Relaxed structures: SiC

The amount of Al in SiC was varied, by putting it in place of one Si atom (site 5 of 7) in cells of 42 and 14 atoms. In each cell the atoms and the lattice relaxed.

Al substituting for Si (site 5 of 7) in SiC (R3m), 4.76% Al, spin-polarized, relaxed in PBEsol (VASP):
42
Lattice="-0.0026 -5.3496 0 -0.0013 -2.6748 -4.6317 17.6837 -1.7747 0" pbc="T T T"
Si 2.53 -4.453 -4.629
C 4.427 -4.454 -4.63
Si 7.571 -4.456 -4.631
C 9.46 -4.456 -4.63
Si 0.013 -2.676 -4.627
Si 2.529 -7.133 -3.088
C 4.425 -7.131 -3.088
Si 7.57 -7.129 -3.088
C 9.459 -7.128 -3.088
C 1.914 -5.354 -3.088
Si 0.011 -5.342 -3.088
Si 10.097 -5.347 -3.088
C 11.995 -5.345 -3.088
Al 15.16 -5.344 -3.088
C 17.145 -5.338 -3.088
Si 5.054 -3.563 -3.088
C 6.951 -3.562 -3.088
Si 12.624 -3.548 -3.088
C 14.491 -3.473 -3.088
C 14.489 -6.281 -1.468
Si 5.05 -6.238 -1.544
C 6.947 -6.238 -1.543
Si 12.622 -6.244 -1.531
Si 2.53 -4.453 -1.546
C 4.427 -4.454 -1.545
Si 7.571 -4.456 -1.545
C 9.46 -4.456 -1.545
Si 0.013 -2.676 -1.549
C 1.916 -2.667 -1.537
Si 10.084 -2.672 -1.544
C 11.965 -2.67 -1.544
Si 15.161 -2.668 -1.544
C 17.063 -2.664 -1.544
C 14.49 -3.606 -0.076
C 1.915 -5.342 -0.007
Si 10.083 -5.347 0
C 11.964 -5.345 0
Si 15.159 -5.343 0
C 17.062 -5.339 0
Si 5.051 -3.563 0
C 6.949 -3.563 -0.001
Si 12.623 -3.569 -0.013

Al substituting for Si (site 5 of 7) in SiC (R3m), 14.3% Al, relaxed in PBEsol (VASP):
14
Lattice="0 2.6732 1.5434 0 0 3.0867 17.9708 0.8911 -1.5434" pbc="T T T"
Si 12.74 1.782 0
C 14.588 1.782 0
Si 2.632 0.891 1.543
C 4.53 0.891 1.543
Si 7.678 0.891 1.543
C 9.566 0.891 1.543
Si 0.105 2.673 1.543
C 2.014 2.673 1.543
Si 10.196 2.673 1.543
C 12.082 2.673 1.543
Al 15.488 2.673 1.543
C 17.475 2.673 1.543
Si 5.157 1.782 3.087
C 7.054 1.782 3.087
